Crystal record: Cs2Fe2As2O9 (P-1)

The starting structure is that of Cs2Al2P2O9 (P-1), with Al replaced by Fe, and P replaced by As.

VASP relaxed the atoms and the lattice in PBE+U, with PBE PAW potentials (O, Fe_pv, As, Cs_sv), a 520 eV cutoff, Gaussian smearing of 0.05 eV, U = 5.3 eV on Fe d and 5×3×3 k-points along the computed cell's own vectors. r2SCAN was run once at that geometry, with no U, from the same starting spins. The spins are collinear and spin–orbit coupling is left out, so no moment has an orbital part. An atom's moment is the part within a sphere round it, so the atoms' moments needn't add up to the cell's. In a test, such moments on V to Ni lay typically 0.2 to 0.4 μB from measured ordered moments. In a test, a search of spin orders like the one below ended with antiparallel spins for three in four known antiferromagnets, and with parallel ones for seven in eight ferromagnets.

Computing times, on virtual CPUs of a shared Intel Xeon server
Method | k-points | Work | Runs | Total CPU time
PBE+U (VASP) | 5×3×3 | 1 cell of 15 atoms, relaxed | 7 | 71 min
r2SCAN (VASP) | 5×3×3 | 1 cell of 15 atoms, fixed geometry | 1 | 32 min
A total includes any relaxation, mostly from another method's geometry, and further runs for band edges, spin states, other properties or references, whose cells and meshes can differ.

The PBE+U formation energy is against the pure elements, each relaxed by the same method but with no U on Fe. It includes the fitted corrections of Wang et al. (2021) that the Materials Project uses: −0.687 eV for each O and −2.256 eV for each Fe. In a test on known compounds, such values lay typically 0.05 eV per atom from measured enthalpies, and over 0.18 in one case of ten. It doesn't show whether the crystal is stable against other compounds.

The crystal is triclinic (P-1). Its 15-atom cell in extended XYZ format, in Å:
15
Lattice="5.2485 0.0112 0.002 -2.4071 7.1304 0.1166 -2.5309 -1.7884 7.8668" pbc="T T T"
O -1.887 4.435 1.682
O 0.241 4.691 3.482
O -0.272 0.095 7.271
O 0.145 2.776 6.43
O 2.197 0.918 6.303
O 0.166 2.577 1.556
O 0.07 0.662 4.504
O 0 0 0
O 0.583 5.258 0.714
Fe -2.145 -0.028 7.692
Fe 2.455 5.381 0.294
As 0.479 1.107 6.065
As -0.168 4.247 1.92
Cs 2.805 0.81 2.793
Cs -2.494 4.543 5.192

Spin moments in μB, in the same order of atoms:
PBE+U: −0.11 0.00 0.09 −0.08 0.11 0.08 0.00 0.00 −0.09 4.19 −4.19 0.01 −0.01 0.00 0.00
r2SCAN: −0.14 0.00 0.12 −0.11 0.14 0.11 0.00 0.00 −0.12 3.96 −3.96 0.01 −0.01 0.00 0.00

Property | Method and value
Net spin moment of the 15-atom cell | PBE+U gives 0.00 μB, r2SCAN gives 0.00 μB
Formation energy | PBE+U gives −1.879 eV/atom
Volume | PBE+U gives 19.72 Å³ per atom

In PBE+U the state given has antiparallel spins that cancel, and a gap at the computed k-points. Its spins started with sizes of 5 μB on Fe. The crystal was first relaxed from a start with parallel spins, and one other pattern of signs was then tried at that geometry. That lay 121 meV per atom of Fe below the first state, so it was relaxed in its turn and is the one given. The first had parallel spins, with a net moment of 10.00 μB for this cell. An order that wasn't tried may lie lower. The relaxation kept the symmetry of the atoms and their starting spins. Any distortions of under 0.02 Å were then averaged out.